Relaxed structures: Ga5Al2P7

One point defect at a time was put into Ga5Al2P7: P-on-Ga antisite (site 4 of 5); Li interstitial. The perfect cell has 42 atoms. Its lattice was held, and the atoms relaxed.

Ga5Al2P7 (R3m), relaxed in r2SCAN+D4:
{"group": "R3m", "cell": {"a": 3.848, "c": 65.926}, "sites": [["Al", "3a", 0, 0, 0.2857], ["Al", "3a", 0, 0, 0.7144], ["Ga", "3a", 0, 0, 0.143], ["Ga", "3a", 0, 0, 0.4288], ["Ga", "3a", 0, 0, 0.5713], ["Ga", "3a", 0, 0, 0.8571], ["Ga", "3a", 0, 0, 0], ["P", "3a", 0, 0, 0.1073], ["P", "3a", 0, 0, 0.2499], ["P", "3a", 0, 0, 0.393], ["P", "3a", 0, 0, 0.5356], ["P", "3a", 0, 0, 0.6786], ["P", "3a", 0, 0, 0.8214], ["P", "3a", 0, 0, 0.9642]]}

A neutral P-on-Ga antisite (site 4 of 5) in Ga5Al2P7 (R3m), 42-atom cell, relaxed in r2SCAN:
42
Lattice="0 -6.6874 0 -5.7915 -3.3437 0 0 2.2291 -22.0654" pbc="T T T"
P -3.861 -6.612 -21.283
P -1.924 -3.279 -21.271
P -0.006 0.065 -21.271
Al -3.861 -6.518 -18.926
Al -1.917 -3.199 -18.904
Al -0.013 0.145 -18.904
P -3.861 -2.056 -18.195
P -5.785 -5.415 -18.091
P -1.937 -5.415 -18.091
Ga -3.861 -1.923 -15.858
Ga -1.926 -5.327 -15.717
Ga -0.004 -1.984 -15.717
P -3.861 -4.098 -15.017
P -5.77 -7.575 -14.95
P -1.952 -0.887 -14.95
P -3.861 -4.492 -12.775
Ga -5.749 -7.881 -12.595
Ga -1.973 -1.193 -12.595
P -5.71 -3.455 -11.9
P -2.012 -3.455 -11.9
P -3.861 -6.929 -11.622
Ga -5.743 -3.54 -9.484
Ga -1.979 -3.54 -9.484
Ga -3.861 -6.943 -9.351
P -1.91 -5.77 -8.701
P -0.02 -2.426 -8.701
P -3.861 -2.456 -8.586
Ga -1.913 -5.702 -6.329
Ga -3.861 -2.391 -6.251
Ga -0.018 -2.358 -6.329
P -3.861 -4.614 -5.511
P 0.001 -4.575 -5.514
P -1.931 -1.231 -5.514
Al -3.861 -4.509 -3.149
Al -0.003 -4.492 -3.148
Al -1.928 -1.148 -3.148
P -3.861 -6.718 -2.357
P -5.787 -3.371 -2.366
P -1.935 -3.371 -2.366
Ga -5.79 -9.975 -0.004
Ga -3.861 -6.626 0
Ga -1.932 -3.288 -0.004

A neutral P-on-Ga antisite (site 4 of 5) in Ga5Al2P7 (R3m), 42-atom cell, relaxed in PBEsol:
42
Lattice="0 -6.6734 0 -5.7793 -3.3367 0 0 2.2245 -22.0166" pbc="T T T"
P -3.853 -6.595 -21.241
P -1.92 -3.271 -21.226
P -0.006 0.065 -21.226
Al -3.853 -6.498 -18.887
Al -1.911 -3.193 -18.861
Al -0.016 0.143 -18.861
P -3.853 -2.049 -18.163
P -5.773 -5.405 -18.044
P -1.933 -5.405 -18.044
Ga -3.853 -1.913 -15.832
Ga -5.776 -5.307 -15.677
Ga -1.93 -5.307 -15.677
P -3.853 -4.081 -14.982
P -5.758 -7.553 -14.917
P -1.948 -0.88 -14.917
P -3.853 -4.54 -12.725
Ga -5.734 -7.874 -12.572
Ga -1.972 -1.2 -12.572
P -5.695 -3.465 -11.867
P -2.011 -3.465 -11.867
P -3.853 -6.873 -11.602
Ga -5.734 -3.535 -9.467
Ga -1.972 -3.535 -9.467
Ga -3.853 -6.923 -9.318
P -1.904 -5.757 -8.681
P -0.022 -2.421 -8.681
P -3.853 -2.452 -8.572
Ga -1.908 -5.69 -6.315
Ga -0.018 -2.353 -6.315
Ga -3.853 -2.385 -6.237
P -5.778 -7.902 -5.506
P -3.853 -4.606 -5.504
P -1.927 -1.229 -5.506
Al -3.853 -4.497 -3.145
Al -0.002 -4.48 -3.143
Al -1.924 -1.144 -3.143
P -3.853 -6.702 -2.351
P -5.775 -3.363 -2.36
P -1.931 -3.363 -2.36
Ga -5.777 -9.953 -0.003
Ga -3.853 -6.608 0
Ga -1.928 -3.279 -0.003

A neutral P-on-Ga antisite (site 4 of 5) in Ga5Al2P7 (R3m), 42-atom cell, relaxed in r2SCAN+D4:
42
Lattice="0 -6.6649 0 -5.772 -3.3324 0 0 2.2216 -21.9752" pbc="T T T"
P -3.848 -6.586 -21.196
P -1.918 -3.265 -21.183
P -0.006 0.067 -21.183
Al -3.848 -6.487 -18.848
Al -1.91 -3.181 -18.825
Al -0.014 0.151 -18.825
P -3.848 -2.041 -18.123
P -5.765 -5.389 -18.013
P -1.931 -5.389 -18.013
Ga -3.848 -1.898 -15.796
Ga -1.921 -5.294 -15.648
Ga -0.003 -1.961 -15.648
P -3.848 -4.064 -14.957
P -5.749 -7.534 -14.885
P -1.947 -0.869 -14.885
P -3.848 -4.487 -12.733
Ga -5.726 -7.859 -12.541
Ga -1.97 -1.194 -12.541
P -5.686 -3.454 -11.855
P -2.01 -3.454 -11.855
P -3.848 -6.9 -11.569
Ga -5.723 -3.541 -9.449
Ga -1.973 -3.541 -9.449
Ga -3.848 -6.932 -9.304
P -1.902 -5.762 -8.668
P -0.022 -2.43 -8.668
P -3.848 -2.462 -8.55
Ga -1.905 -5.689 -6.305
Ga -0.019 -2.357 -6.305
Ga -3.848 -2.39 -6.223
P -5.771 -7.898 -5.493
P -3.848 -4.607 -5.49
P -1.925 -1.233 -5.493
Al -3.848 -4.496 -3.137
Al -0.003 -4.479 -3.136
Al -1.921 -1.146 -3.136
P -5.767 -3.362 -2.357
P -1.929 -3.362 -2.357
P -3.848 -6.698 -2.348
Ga -5.77 -9.939 -0.003
Ga -3.848 -6.6 0.001
Ga -1.926 -3.274 -0.003

A neutral Li interstitial in Ga5Al2P7 (R3m), 42-atom cell, spin-polarized, relaxed in r2SCAN:
43
Lattice="0 -6.6874 0 -5.7915 -3.3437 0 0 2.2291 -22.0654" pbc="T T T"
P -3.835 -6.704 -21.269
P -1.957 -3.36 -21.269
P 0 0.028 -21.273
Li 0 -2.23 -20.499
Al -3.825 -6.709 -18.868
Al -1.967 -3.365 -18.868
Al 0 0.047 -18.868
P -1.931 -5.571 -18.085
P -3.86 -2.227 -18.085
P 0 -2.226 -18.1
Ga -1.931 -5.565 -15.713
Ga -3.861 -2.222 -15.713
Ga 0 -2.219 -15.694
P 0 -4.452 -14.947
P -3.859 -4.449 -14.945
P -1.932 -1.105 -14.945
Ga -3.862 -4.459 -12.584
Ga 0 -4.456 -12.585
Ga -1.929 -1.116 -12.584
P -3.86 -6.687 -11.813
P -1.931 -3.344 -11.813
P 0 0.001 -11.814
Ga -3.861 -6.687 -9.454
Ga -1.931 -3.343 -9.454
Ga 0 0.002 -9.455
P -1.93 -5.572 -8.679
P -3.861 -2.228 -8.679
P 0 -2.228 -8.68
Ga -1.93 -5.58 -6.324
Ga -3.861 -2.236 -6.324
Ga 0 -2.236 -6.324
P -3.861 -4.465 -5.54
P 0 -4.465 -5.539
P -1.931 -1.121 -5.54
Al -3.862 -4.462 -3.187
Al 0 -4.461 -3.184
Al -1.929 -1.118 -3.187
P -3.86 -6.69 -2.406
P -1.932 -3.346 -2.406
P 0 -0.004 -2.406
Ga -3.86 -6.691 -0.068
Ga -1.931 -3.347 -0.068
Ga 0 0.001 -0.066

A neutral Li interstitial in Ga5Al2P7 (R3m), 42-atom cell, spin-polarized, relaxed in PBEsol:
43
Lattice="0 -6.6734 0 -5.7793 -3.3367 0 0 2.2245 -22.0166" pbc="T T T"
P -3.823 -6.695 -21.225
P -1.957 -3.358 -21.225
P 0 0.031 -21.23
Li 0 -2.227 -20.451
Al -3.818 -6.695 -18.827
Al -1.961 -3.359 -18.827
Al 0 0.044 -18.828
P 0 -2.222 -18.052
P -1.927 -5.561 -18.04
P -3.852 -2.224 -18.04
Ga -1.926 -5.554 -15.676
Ga -3.853 -2.217 -15.676
Ga 0 -2.215 -15.655
P -3.85 -4.439 -14.911
P 0 -4.443 -14.913
P -1.929 -1.103 -14.911
Ga -3.854 -4.45 -12.556
Ga 0 -4.446 -12.557
Ga -1.925 -1.113 -12.556
P -3.852 -6.673 -11.787
P -1.927 -3.336 -11.787
P 0 0.002 -11.788
Ga -3.853 -6.671 -9.434
Ga -1.926 -3.334 -9.434
Ga 0 0.003 -9.434
P -1.926 -5.559 -8.661
P -3.853 -2.222 -8.661
P 0 -2.222 -8.662
Ga -1.926 -5.567 -6.312
Ga -3.853 -2.23 -6.312
Ga 0 -2.229 -6.311
P -3.853 -4.454 -5.532
P 0 -4.453 -5.532
P -1.927 -1.117 -5.532
Al -3.854 -4.452 -3.181
Al 0 -4.45 -3.179
Al -1.925 -1.115 -3.181
P -3.852 -6.675 -2.399
P -1.928 -3.338 -2.399
P 0 -0.001 -2.399
Ga -3.859 -6.685 -0.066
Ga -1.921 -3.348 -0.066
Ga 0 0.004 -0.064

A neutral Li interstitial in Ga5Al2P7 (R3m), 42-atom cell, spin-polarized, relaxed in r2SCAN+D4:
43
Lattice="0 -6.6649 0 -5.772 -3.3324 0 0 2.2216 -21.9752" pbc="T T T"
P -3.822 -6.683 -21.183
P -1.95 -3.351 -21.183
P 0 0.027 -21.185
Li 0 -2.224 -20.412
Al -3.812 -6.685 -18.788
Al -1.96 -3.353 -18.788
Al 0 0.045 -18.788
P -1.924 -5.552 -18.009
P -3.848 -2.22 -18.009
P 0 -2.219 -18.023
Ga -1.924 -5.547 -15.647
Ga -3.848 -2.214 -15.647
Ga 0 -2.213 -15.628
P -3.846 -4.435 -14.884
P 0 -4.437 -14.885
P -1.926 -1.102 -14.884
Ga -3.849 -4.443 -12.532
Ga 0 -4.441 -12.532
Ga -1.923 -1.111 -12.532
P -3.847 -6.664 -11.766
P -1.925 -3.332 -11.766
P 0 0.002 -11.766
Ga -3.848 -6.663 -9.416
Ga -1.924 -3.331 -9.416
Ga 0 0.002 -9.416
P -1.924 -5.552 -8.645
P -3.848 -2.22 -8.645
P 0 -2.22 -8.646
Ga -1.924 -5.56 -6.3
Ga -3.848 -2.227 -6.3
Ga 0 -2.228 -6.3
P -3.848 -4.449 -5.52
P 0 -4.449 -5.519
P -1.924 -1.116 -5.52
Al -3.849 -4.446 -3.175
Al 0 -4.445 -3.172
Al -1.923 -1.114 -3.175
P -3.847 -6.667 -2.397
P -1.925 -3.334 -2.397
P 0 -0.003 -2.396
Ga -3.848 -6.671 -0.068
Ga -1.924 -3.338 -0.068
Ga 0 -0.002 -0.067
